Relaxed structures: Fe2CoNi4

The amount of Ru in Fe2CoNi4 was varied, by putting it in place of one Fe atom in cells of 35 and 14 atoms. In each cell the atoms and the lattice relaxed.

Fe2CoNi4 (I4/mmm), spin-polarized, relaxed in PBEsol:
{"group": "I4/mmm", "cell": {"a": 2.459, "c": 24.506}, "sites": [["Co", "2a", 0, 0, 0], ["Fe", "4e", 0, 0, 0.4283], ["Ni", "4e", 0, 0, 0.144], ["Ni", "4e", 0, 0, 0.2849]]}

Ru substituting for Fe in Fe2CoNi4 (I4/mmm), 10% Ru, spin-polarized, relaxed in PBEsol:
{"group": "I4", "cell": {"a": 5.512, "c": 24.485}, "sites": [["Co", "2a", 0, 0, 0.6002], ["Co", "8c", 0.1002, 0.3007, 0.1006], ["Fe", "2a", 0, 0, 0.1718], ["Fe", "8c", 0.0978, 0.2993, 0.529], ["Fe", "8c", 0.1004, 0.3001, 0.6715], ["Ni", "2a", 0, 0, 0.3149], ["Ni", "2a", 0, 0, 0.4561], ["Ni", "2a", 0, 0, 0.7438], ["Ni", "2a", 0, 0, 0.8847], ["Ni", "8c", 0.0997, 0.2999, 0.8149], ["Ni", "8c", 0.0998, 0.3, 0.2438], ["Ni", "8c", 0.0999, 0.2998, 0.3845], ["Ni", "8c", 0.1015, 0.3023, 0.9556], ["Ru", "2a", 0, 0, 0.0294]]}

Ru substituting for Fe in Fe2CoNi4 (I4/mmm), 25% Ru, spin-polarized, relaxed in PBEsol:
14
Lattice="2.4725 2.4725 0 2.4724 -2.4724 0 -1.2362 -1.2362 -12.2496" pbc="T T T"
Co 1.236 -1.236 -12.229
Co 1.236 1.236 -12.226
Fe 0 0 -10.478
Fe 2.472 0 -10.487
Ni 1.236 -1.236 -8.724
Ni 1.236 1.236 -8.727
Ni 0 0 -6.991
Ni 2.472 0 -6.992
Ni 1.236 -1.236 -5.294
Ni 1.236 1.236 -5.295
Ni 0 0 -3.552
Ni 2.472 0 -3.55
Fe 1.236 -1.236 -1.716
Ru 1.236 1.236 -1.736
